Crystal record: Mg2CuZnO4 (Pmm2)

Mg2CuZnO4 was derived from Mg2SnZnO4 (Pmm2; itself made from SnO by substitution) by replacing Sn by Cu.

The DFT code relaxed the cell in rVV10, with the DFT code's soft PAW datasets, plane waves to 420 eV, Gaussian smearing of 0.1 eV. A copy was also relaxed with r2SCAN+rVV10.

Computing times, on virtual CPUs of a shared AMD EPYC server
Method | k-points | One run
rVV10 | 9×6×11 | 66 s on 1 CPU
r2SCAN+rVV10 | 9×6×11 | 61 s on 1 CPU
HSE06 | 9×6×10 | 2.8 min on 6 CPUs
One run is the wall time to compute the 8-atom cell from scratch, at fixed geometry with those k-points, plus any analysis of its bands, orbitals and charges, which differs between methods.

An atom moved by 0.8 Å as the cell relaxed, so its bonds may not be those that it was built with. A machine-learned potential finds that this structure, once disturbed, distorts and gains at least 62 meV per atom. The density of states is a broadened average over interpolated bands, and can be 20% or more from the value at the Fermi level itself. The geometry comes from the rVV10 functional, which tends to make lattice constants too large, by up to about 3%.

The crystal is orthorhombic (Pmm2). Its primitive cell in JSON:
{"lattice_angstrom": [[4.1551, 0.0, 0.0], [0.0, 6.7188, 0.0], [0.0, 0.0, 3.2435]], "species": ["O", "O", "O", "O", "Mg", "Mg", "Zn", "Cu"], "fractional": [[0.5, 0.2121, 0.1326], [0.0, 0.0, 0.6334], [0.5, 0.7879, 0.1326], [0.0, 0.5, 0.0816], [0.0, 0.2138, 0.1384], [0.0, 0.7862, 0.1384], [0.5, 0.0, 0.6368], [0.5, 0.5, 0.1062]]}

At 0 K, rVV10 finds it unstable against strain.

Method | Formation energy (eV/atom) | Volume per atom (Å³) | Density of states at E_F (states/eV per atom) | Highest phonon at Γ (cm⁻¹)
rVV10 | −1.885 | 11.32 | 0.10 | 677
r2SCAN+rVV10 | −1.956 | 10.73 | 0.09 | 717

It has no band gap in rVV10, and the states at the Fermi level are mainly Cu d and O p. It has none in HSE06 either.

A sample of this composition has been made, with a cell that fits Fm-3m (Sun et al., 2024).